Crystal record: CaLa2Ni4Ga2 (C2/m)

The starting structure is a calculated one from the Open Quantum Materials Database.

r2SCAN: meta-GGA DFT (our DFT code), gave the structure
HSE06: hybrid DFT (our DFT code), at the r2SCAN geometry
PBEsol: plane-wave DFT (our DFT code), relaxed for itself
PET-OMat-S: machine-learned potential, relaxed for itself

Computing times, on virtual CPUs of a shared AMD EPYC server
Method | k-points | One run
r2SCAN (our DFT code) | 9×9×4 | 1.9 min on 1 CPU
r2SCAN (VASP) | 9×9×4 | not given
PBEsol (our DFT code) | 9×9×4 | 65 s on 1 CPU
r2SCAN (our DFT code, second run) | 9×9×4 | 73 s on 1 CPU
HSE06 (our DFT code) | 9×9×4 | 81 s on 8 CPUs
PET-OMat-S | n/a | under 1 s on 1 CPU
One run is the wall time to compute the 9-atom cell from scratch, at fixed geometry with those k-points, plus any analysis of its bands, orbitals and charges, which differs between methods.

The properties listed below are for a state with no moment on Ni. HSE06 tends to make a metal's bands too wide and its moments too large, so a GGA is often nearer to measurement. The density of states is a broadened average over interpolated bands, and can be 20% or more from the value at the Fermi level itself.

Property | Method and value
Formation energy (eV/atom) | r2SCAN gives −0.451, PBEsol gives −0.458, PET-OMat-S gives −0.457
Volume per atom (Å³) | r2SCAN gives 19.25, PBEsol gives 18.69, PET-OMat-S gives 19.52
Bulk modulus (GPa) | PBEsol gives 85, PET-OMat-S gives 75
Density of states at E_F (states/eV per atom) | r2SCAN gives 0.61, HSE06 gives 0.48, PBEsol gives 0.63
Shear modulus (GPa) | PBEsol gives 26, PET-OMat-S gives 23
Debye temperature from elasticity (K) | PBEsol gives 248, PET-OMat-S gives 235
Highest phonon at Γ (cm⁻¹) | PBEsol gives 282, PET-OMat-S gives 258

It has no band gap in r2SCAN. It has none in HSE06 either.

At 0 K, PBEsol finds no imaginary vibration at the zone centre.

The crystal is monoclinic (C2/m). Its primitive cell in extended XYZ format, in Å:
9
Lattice="5.1455 -2.0838 0.0344 5.1455 2.0838 0.0344 -1.4105 0 8.0713" pbc="T T T"
Ca 0 0 0
Ni 0.024 0 5.16
Ni 8.857 0 2.98
Ni 1.329 0 7.385
Ni 7.552 0 0.755
Ga 2.98 0 1.714
Ga 5.9 0 6.427
La 3.045 0 5.066
La 5.836 0 3.074